Relaxed structures: ZrSi5C6

One point defect at a time was put into ZrSi5C6: Si vacancy (site 3 of 3); Zr-on-Si antisite (site 3 of 3). The perfect cell has 24 atoms. Its lattice was held, and the atoms relaxed.

A neutral Zr-on-Si antisite (site 3 of 3) in ZrSi5C6 (R3), 24-atom cell, relaxed in PBE (VASP):
24
Lattice="-5.5735 0 0 2.7867 -4.8268 0 2.7867 -1.6089 10.1083" pbc="T T T"
Zr -2.787 -1.609 0.032
Zr 2.787 -4.827 0.198
C 0.776 -4.664 0.755
C -1.64 -3.167 0.755
C 0.864 -1.823 0.755
Si 0.877 -4.79 2.579
Si -1.8 -3.191 2.579
Si 0.923 -1.672 2.579
C 2.787 -4.827 2.976
C -2.787 -1.609 3.128
C 0 -3.218 3.222
Si -2.787 -1.609 5.031
Si 0 -3.218 5.092
Zr 2.787 -4.827 5.164
C 0.689 -4.839 5.658
C -1.748 -3.004 5.658
C 1.059 -1.811 5.658
Si 0.863 -4.842 7.526
Si -1.838 -3.153 7.526
Si 0.975 -1.658 7.526
C 0 -3.218 8.006
C 2.787 -4.827 8.082
C -2.787 -1.609 8.111
Si 2.787 -4.827 10.07
